TiRuAl5 (P4/mmm)

TiRuAl5 was derived from TiPtAl5 (P4/mmm) by replacing Pt by Ru.

r2SCAN: meta-GGA DFT (our DFT code), gave the structure
HSE06: hybrid DFT (our DFT code), relaxed for itself
PBEsol: plane-wave DFT (our DFT code), relaxed for itself

Computing times, on virtual CPUs of a shared Intel Xeon server
Method | k-points | One run
r2SCAN (our DFT code) | 10×10×6 | 68 s on 1 CPU
PBEsol (our DFT code) | 10×10×6 | 45 s on 1 CPU
SCAN (VASP) | 10×10×6 | not given
HSE06 (our DFT code) | 8×8×5 | 73 s on 4 CPUs
One run is the wall time to compute the 7-atom cell from scratch, at fixed geometry with those k-points, plus any analysis of its bands, orbitals and charges, which differs between methods.

The resistivity is only the part that phonons cause in a perfect, ordered crystal, by the Boltzmann equation with harmonic phonons and no thermal expansion. In tests, half of 74 compounds measured 1.1 to 2 times r2SCAN's value, or 1.2 to 2.1 times PBEsol's, in part from their defects. A quarter measured more, carbides often several times as much, and a few about a third less than was computed. The mean over directions is the inverse of the mean conductivity, and is near a polycrystal's value. HSE06 tends to make a metal's bands too wide and its moments too large, so a GGA is often nearer to measurement.

The crystal is tetragonal (P4/mmm). Its primitive cell in JSON:
{"lattice_angstrom": [[4.1135, 0.0, 0.0], [0.0, 4.1135, 0.0], [0.0, 0.0, 6.6246]], "species": ["Al", "Al", "Al", "Al", "Al", "Ti", "Ru"], "fractional": [[0.5, 0.5, 0.0], [0.0, 0.5, 0.2923], [0.0, 0.5, 0.7077], [0.5, 0.0, 0.2923], [0.5, 0.0, 0.7077], [0.0, 0.0, 0.0], [0.0, 0.0, 0.5]]}

At 0 K, r2SCAN finds no imaginary vibration in a supercell of 126 atoms.

Property | r2SCAN | HSE06 | PBEsol
Formation energy (eV/atom) | −0.505 | −0.542 | −0.443
Volume per atom (Å³) | 16.01 | 15.93 | 15.91
Resistivity from phonons at 300 K (mean over directions), in μΩ cm | 15.5 | n/a | 16.0
Bulk modulus (GPa) | n/a | n/a | 121

It has no band gap in r2SCAN, and the states at the Fermi level are mainly Ti d, Al p and Ru d. It has none in HSE06 either.